AuZnGaSe3 (Cm)

This crystal was built from CuZnGaSe3 (Cm) by replacing Cu by Au.

Structure relaxed by r2SCAN in a DFT program. Also run on that structure: the hybrid HSE06 and the hybrid HISS+SOC. Relaxed separately: PBEsol.

Computing times, on virtual CPUs of a shared AMD EPYC server
Method | k-points | One run
r2SCAN | 9×7×9 | 3.4 min on 1 CPU
PBEsol | 9×7×9 | 2.1 min on 1 CPU
HSE06 | 5×4×5 | 94 s on 2 CPUs
HISS+SOC | 5×4×5 | 3.1 min on 8 CPUs
One run is the wall time to compute the 6-atom cell from scratch, at fixed geometry with those k-points, plus any analysis of its bands, orbitals and charges, which differs between methods.

HISS is a doubly range-separated hybrid on PBE, with exact exchange only at middle range.

The crystal is monoclinic, Cm (No. 8), with a = 13.472 Å, b = 4.024 Å, c = 5.870 Å, β = 115.5°. Its sites are Au 2a (0.0047, 0, 0.020); Zn 2a (0.3342, 0, 0.331); Ga 2a (0.6642, 0, 0.682); Se 2a (0.1754, 0, 0.445), 2a (0.4979, 0, 0.727), 2a (0.8247, 0, 0.085). Zn has 4 Se at 2.42 to 2.50 Å; Ga has 4 Se at 2.37 to 2.49 Å; Au has 4 Se at 2.56 to 2.62 Å.

Property | Method and value
Band gap (eV) | r2SCAN gives 0.00, HSE06 gives 0.43, PBEsol gives 0.00, HISS+SOC gives 0.77
Formation energy (eV/atom) | r2SCAN gives −0.519, PBEsol gives −0.400
Volume per atom (Å³) | r2SCAN gives 23.93, PBEsol gives 23.56
Highest TO phonon at Γ (cm⁻¹) | r2SCAN gives 264, PBEsol gives 258

It has no band gap in r2SCAN.

At 0 K, r2SCAN finds a vibration that is very soft or unstable.